Relaxed structures: CaGeO3

The amount of Zn in CaGeO3 was varied, by putting it in place of one Ca atom in cells of 40 and 20 atoms. In each cell the atoms and the lattice relaxed.

Zn substituting for Ca in CaGeO3 (Pnma), 12.5% Zn, relaxed in HSE06 (our DFT code):
40
Lattice="-5.2476 0 -5.2139 5.2619 0 -5.2283 0.0071 -7.4438 -5.2211" pbc="T T T"
O -0.996 -7.061 -14.064
Ge 2.603 -7.442 -13.069
Ge -2.59 -7.428 -13.031
Zn 0.074 -5.583 -13.009
O -0.042 -5.583 -10.965
Ge 0.01 -3.716 -10.464
Ge -5.213 -7.423 -10.414
Ca -2.446 -5.583 -10.373
Ca 2.842 -5.583 -10.446
O 0.012 -1.851 -10.083
O -3.67 -7.298 -9.392
O 1.538 -7.173 -9.355
O 1.538 -3.992 -9.355
O -3.67 -3.868 -9.392
O -1.102 -7.122 -8.933
O -1.102 -4.044 -8.933
O 4.252 -4.105 -8.85
O 2.761 -1.888 -8.193
O -2.494 -1.834 -8.185
Ca 0.239 -5.583 -7.85
Ge -2.659 -3.724 -7.84
Ge 2.658 -3.738 -7.817
Ca -0.181 -1.89 -7.79
O -2.968 -5.583 -7.541
O 2.542 -5.583 -7.455
O 1.126 -3.459 -6.739
O -4.109 -3.365 -6.703
O 1.146 -0.357 -6.71
O -1.514 -3.555 -6.308
O 3.747 -3.452 -6.315
O -1.508 -0.27 -6.308
O 3.741 -0.167 -6.315
O 0.019 -5.583 -5.574
Ca -2.811 -1.872 -5.265
Ca 2.444 -1.85 -5.273
Ge 0.034 -3.742 -5.2
Ge 0.003 -0.006 -5.243
O 0.005 -1.871 -4.862
Ca -0.188 -1.832 -2.569
O 1.118 -0.263 -1.518

Zn substituting for Ca in CaGeO3 (Pnma), 12.5% Zn, relaxed in PBEsol (our DFT code):
40
Lattice="-5.2644 0 -5.2179 5.2844 0 -5.2381 0.01 -7.4596 -5.228" pbc="T T T"
O -0.972 -7.06 -14.066
Ge 2.614 -7.458 -13.088
Ge -2.591 -7.444 -13.047
Zn 0.094 -5.595 -13.025
O -0.058 -5.595 -11
Ca 2.889 -5.595 -10.46
Ge 0.018 -3.722 -10.476
Ge -5.225 -7.437 -10.426
Ca -2.413 -5.595 -10.378
O 0.043 -1.856 -10.062
O -3.655 -7.289 -9.431
O 1.565 -7.157 -9.383
O 1.565 -4.032 -9.383
O -3.655 -3.901 -9.431
O -1.089 -7.12 -8.924
O -1.089 -4.07 -8.924
O 4.292 -4.13 -8.848
O 2.777 -1.893 -8.238
O -2.497 -1.836 -8.228
Ca 0.278 -5.595 -7.877
Ge -2.671 -3.732 -7.85
Ge 2.673 -3.745 -7.829
Ca -0.209 -1.9 -7.787
O -3.01 -5.595 -7.517
O 2.556 -5.595 -7.434
O 1.12 -3.452 -6.767
O -4.132 -3.343 -6.722
O 1.143 -0.387 -6.733
O -1.532 -3.531 -6.297
O 3.756 -3.427 -6.314
O -1.518 -0.303 -6.304
O 3.743 -0.199 -6.307
O -0.01 -5.595 -5.621
Ca -2.848 -1.874 -5.277
Ca 2.426 -1.856 -5.287
Ge 0.039 -3.753 -5.208
Ge 0.008 -0.008 -5.248
O 0.033 -1.873 -4.834
Ca -0.219 -1.83 -2.559
O 1.11 -0.277 -1.539

Zn substituting for Ca in CaGeO3 (Pnma), 12.5% Zn, relaxed in r2SCAN (our DFT code):
40
Lattice="-5.2513 0 -5.2199 5.2647 0 -5.2334 0.0067 -7.453 -5.2267" pbc="T T T"
O -0.993 -7.065 -14.075
Ge 2.602 -7.451 -13.083
Ge -2.592 -7.436 -13.044
Zn 0.078 -5.59 -13.023
O -0.042 -5.59 -10.982
Ca 2.848 -5.59 -10.457
Ge 0.008 -3.721 -10.476
Ge -5.216 -7.432 -10.425
Ca -2.446 -5.59 -10.383
O 0.008 -1.853 -10.091
O -3.67 -7.308 -9.406
O 1.541 -7.178 -9.367
O 1.541 -4.001 -9.367
O -3.67 -3.872 -9.406
O -1.101 -7.128 -8.94
O -1.101 -4.051 -8.94
O 4.259 -4.115 -8.856
O 2.759 -1.891 -8.205
O -2.499 -1.836 -8.198
Ca 0.242 -5.59 -7.86
Ge -2.663 -3.728 -7.849
Ge 2.659 -3.743 -7.824
Ca -0.185 -1.893 -7.797
O -2.978 -5.59 -7.547
O 2.544 -5.59 -7.458
O 1.124 -3.461 -6.748
O -4.114 -3.365 -6.713
O 1.144 -0.362 -6.719
O -1.517 -3.559 -6.313
O 3.746 -3.452 -6.32
O -1.512 -0.274 -6.313
O 3.741 -0.168 -6.319
O 0.024 -5.59 -5.582
Ca -2.816 -1.876 -5.272
Ca 2.442 -1.851 -5.279
Ge 0.035 -3.747 -5.206
Ge 0.002 -0.005 -5.249
O 0.001 -1.873 -4.864
Ca -0.192 -1.833 -2.571
O 1.117 -0.265 -1.522

Zn substituting for Ca in CaGeO3 (Pnma), 12.5% Zn, relaxed in r2SCAN+D3(BJ)-ATM (our DFT code):
40
Lattice="-5.2401 0 -5.2098 5.2516 0 -5.2215 0.0057 -7.4371 -5.2157" pbc="T T T"
O -0.993 -7.05 -14.045
Ge 2.595 -7.436 -13.055
Ge -2.588 -7.42 -13.018
Zn 0.079 -5.578 -12.998
O -0.043 -5.578 -10.959
Ge 0.006 -3.714 -10.453
Ge -5.207 -7.417 -10.405
Ca -2.444 -5.578 -10.362
Ca 2.839 -5.578 -10.434
O 0.004 -1.85 -10.069
O -3.663 -7.292 -9.386
O -3.663 -3.864 -9.386
O 1.536 -7.163 -9.347
O 1.536 -3.992 -9.347
O -1.1 -7.112 -8.92
O -1.1 -4.043 -8.92
O 4.248 -4.106 -8.835
O 2.751 -1.887 -8.187
O -2.495 -1.832 -8.181
Ca 0.239 -5.578 -7.842
Ge -2.657 -3.72 -7.833
Ge 2.652 -3.736 -7.808
Ca -0.186 -1.889 -7.781
O -2.972 -5.578 -7.531
O 2.537 -5.578 -7.442
O 1.119 -3.453 -6.734
O -4.106 -3.358 -6.7
O 1.14 -0.36 -6.705
O -1.515 -3.551 -6.299
O 3.736 -3.445 -6.305
O -1.51 -0.273 -6.299
O 3.731 -0.167 -6.305
O 0.025 -5.578 -5.57
Ca -2.81 -1.872 -5.262
Ca 2.436 -1.847 -5.268
Ge 0.034 -3.739 -5.195
Ge 0.001 -0.005 -5.238
O -0.002 -1.869 -4.853
Ca -0.191 -1.83 -2.565
O 1.114 -0.266 -1.519

Zn substituting for Ca in CaGeO3 (Pnma), 12.5% Zn, relaxed in r2SCANh (our DFT code):
40
Lattice="-5.2327 0 -5.2052 5.243 0 -5.2157 0.0052 -7.4285 -5.2105" pbc="T T T"
O -0.998 -7.046 -14.036
Ge -2.586 -7.411 -13.005
Ge 2.591 -7.427 -13.042
Zn 0.072 -5.571 -12.984
O -0.039 -5.571 -10.942
Ge -5.2 -7.409 -10.395
Ca -2.451 -5.571 -10.354
Ca 2.824 -5.571 -10.424
Ge 0.005 -3.71 -10.444
O -0.004 -1.847 -10.07
O -3.665 -7.292 -9.37
O -3.665 -3.85 -9.37
O 1.527 -7.165 -9.333
O 1.527 -3.978 -9.333
O -1.103 -7.109 -8.917
O -1.103 -4.033 -8.917
O 4.235 -4.097 -8.831
O 2.747 -1.884 -8.169
O -2.491 -1.83 -8.163
Ca 0.229 -5.571 -7.83
Ge -2.652 -3.716 -7.826
Ge 2.647 -3.731 -7.8
Ca -0.177 -1.885 -7.777
O -2.962 -5.571 -7.535
O 2.532 -5.571 -7.445
O 1.121 -3.454 -6.722
O -4.097 -3.362 -6.689
O 1.141 -0.352 -6.694
O -1.509 -3.557 -6.299
O 3.732 -3.451 -6.302
O -1.505 -0.263 -6.297
O 3.729 -0.157 -6.304
O 0.032 -5.571 -5.553
Ca -2.798 -1.87 -5.256
Ca 2.44 -1.845 -5.261
Ge 0.033 -3.734 -5.189
Ge 0 -0.004 -5.233
O -0.009 -1.867 -4.859
Ca -0.182 -1.829 -2.566
O 1.116 -0.26 -1.512

Zn substituting for Ca in CaGeO3 (Pnma), 12.5% Zn, relaxed in LDA (CP2K):
40
Lattice="-5.2067 0 -5.1687 5.227 0 -5.1891 0.0101 -7.3876 -5.1789" pbc="T T T"
O -0.958 -6.993 -13.934
Ge 2.581 -7.387 -12.967
Ge -2.562 -7.371 -12.921
Zn 0.094 -5.541 -12.902
O -0.053 -5.541 -10.892
Ca 2.857 -5.541 -10.364
Ge 0.016 -3.686 -10.379
Ge -5.163 -7.364 -10.326
Ca -2.393 -5.541 -10.28
O 0.032 -1.839 -9.975
O -3.613 -7.233 -9.342
O 1.546 -7.092 -9.293
O 1.546 -3.99 -9.293
O -3.613 -3.848 -9.342
O -1.079 -7.054 -8.841
O 4.248 -4.089 -8.766
O -1.079 -4.027 -8.841
O 2.742 -1.879 -8.153
O -2.475 -1.815 -8.143
Ca 0.272 -5.541 -7.801
Ge -2.646 -3.695 -7.778
Ge 2.645 -3.71 -7.752
Ca -0.205 -1.884 -7.716
O -2.989 -5.541 -7.458
O 2.533 -5.541 -7.371
O 1.11 -3.423 -6.7
O -4.085 -3.314 -6.657
O 1.132 -0.38 -6.667
O 3.716 -3.399 -6.256
O 3.704 -0.186 -6.25
O -1.513 -3.507 -6.24
O -1.5 -0.294 -6.246
O 0.008 -5.541 -5.558
Ge 0.043 -3.717 -5.157
Ca -2.81 -1.861 -5.226
Ca 2.407 -1.833 -5.236
Ge 0.006 -0.008 -5.2
O 0.022 -1.855 -4.796
Ca -0.215 -1.81 -2.537
O 1.1 -0.271 -1.521

Zn substituting for Ca in CaGeO3 (Pnma), 25% Zn, relaxed in HSE06 (our DFT code):
20
Lattice="-0.0332 0 5.1845 5.2174 0 -0.0335 0 7.4557 0" pbc="T T T"
Ca 2.801 1.864 0.013
O 5.175 5.592 0.325
O 1.575 0.176 1.012
O 1.575 3.552 1.012
O 4.208 0.423 1.564
O 4.208 3.305 1.564
O 2.739 5.592 2.227
Ge 2.568 0.018 2.583
Zn 0.105 1.864 2.642
Ge 2.568 3.709 2.583
Ca 5.007 5.592 2.601
O 2.239 1.864 2.882
O 1.088 4.066 3.679
O 1.088 7.118 3.679
O 3.66 3.917 4.107
O 3.66 7.267 4.107
O 5.178 1.864 4.642
Ca 2.387 5.592 5.11
Ge -0.01 0.016 5.181
Ge -0.01 3.712 5.181

Zn substituting for Ca in CaGeO3 (Pnma), 25% Zn, relaxed in PBEsol (our DFT code):
20
Lattice="-0.0363 0 5.1941 5.2358 0 -0.0366 0 7.4708 0" pbc="T T T"
Ca 2.845 1.868 0.013
O 5.22 5.603 0.358
O 1.604 0.202 0.99
O 1.604 3.533 0.99
O 4.237 0.438 1.578
O 4.237 3.297 1.578
O 2.743 5.603 2.197
Ge 2.57 0.018 2.586
Zn 0.108 1.868 2.643
Ge 2.57 3.718 2.586
Ca 4.99 5.603 2.618
O 2.223 1.868 2.919
O 1.082 4.098 3.675
O 1.082 7.108 3.675
O 3.664 3.957 4.123
O 3.664 7.249 4.123
O 5.167 1.868 4.62
Ca 2.367 5.603 5.115
Ge -0.009 0.016 5.192
Ge -0.009 3.72 5.192

Zn substituting for Ca in CaGeO3 (Pnma), 25% Zn, relaxed in r2SCAN (our DFT code):
20
Lattice="-0.0338 0 5.1892 5.2206 0 -0.0341 0 7.4657 0" pbc="T T T"
Ca 2.808 1.866 0.014
O 5.177 5.599 0.328
O 1.581 0.178 1.009
O 1.581 3.555 1.009
O 4.214 0.428 1.569
O 4.214 3.305 1.569
O 2.736 5.599 2.225
Ge 2.568 0.019 2.586
Zn 0.106 1.866 2.644
Ge 2.568 3.714 2.586
Ca 5.005 5.599 2.604
O 2.234 1.866 2.888
O 1.087 4.075 3.68
O 1.087 7.124 3.68
O 3.66 3.925 4.113
O 3.66 7.273 4.113
O 5.182 1.866 4.639
Ca 2.386 5.599 5.114
Ge -0.01 0.017 5.186
Ge -0.01 3.716 5.186

Zn substituting for Ca in CaGeO3 (Pnma), 25% Zn, relaxed in r2SCAN+D3(BJ)-ATM (our DFT code):
20
Lattice="-0.0317 0 5.1783 5.2089 0 -0.0321 0 7.4497 0" pbc="T T T"
Ca 2.801 1.862 0.014
O 5.163 5.587 0.33
O 1.577 0.178 1.008
O 1.577 3.547 1.008
O 4.206 0.428 1.568
O 4.206 3.297 1.568
O 2.73 5.587 2.221
Ge 2.565 0.019 2.581
Zn 0.11 1.862 2.637
Ge 2.565 3.706 2.581
Ca 4.995 5.587 2.601
O 2.232 1.862 2.883
O 1.085 4.066 3.672
O 1.085 7.109 3.672
O 3.653 3.917 4.106
O 3.653 7.258 4.106
O 5.173 1.862 4.631
Ca 2.382 5.587 5.103
Ge -0.008 0.017 5.175
Ge -0.008 3.708 5.175

Zn substituting for Ca in CaGeO3 (Pnma), 25% Zn, relaxed in r2SCANh (our DFT code):
20
Lattice="-0.0312 0 5.1723 5.2005 0 -0.0316 0 7.4413 0" pbc="T T T"
Ca 2.786 1.86 0.014
O 5.148 5.581 0.319
O 1.568 0.169 1.013
O 1.568 3.552 1.013
O 4.195 0.424 1.563
O 4.195 3.297 1.563
O 2.729 5.581 2.229
Ge 2.563 0.019 2.578
Zn 0.107 1.86 2.636
Ge 2.563 3.702 2.578
Ca 4.997 5.581 2.594
O 2.232 1.86 2.869
O 1.086 4.054 3.671
O 1.086 7.108 3.671
O 3.65 3.902 4.099
O 3.65 7.26 4.099
O 5.172 1.86 4.635
Ca 2.385 5.581 5.098
Ge -0.009 0.017 5.169
Ge -0.009 3.704 5.169

Zn substituting for Ca in CaGeO3 (Pnma), 25% Zn, relaxed in LDA (CP2K):
20
Lattice="-0.0393 0 5.1438 5.177 0 -0.0397 0 7.4031 0" pbc="T T T"
Ca 2.812 1.851 0.01
O 5.151 5.552 0.342
O 1.587 0.191 0.979
O 1.587 3.511 0.979
O 4.189 0.433 1.56
O 4.189 3.269 1.56
O 2.703 5.552 2.183
Ge 2.535 0.018 2.561
Zn 0.104 1.851 2.618
Ge 2.535 3.683 2.561
Ca 4.932 5.552 2.587
O 2.19 1.851 2.88
O 1.068 4.057 3.641
O 1.068 7.047 3.641
O 3.622 3.912 4.079
O 3.622 7.192 4.079
O 5.116 1.851 4.577
Ge -0.009 0.016 5.141
Ge -0.009 3.686 5.141
Ca 2.346 5.552 5.064
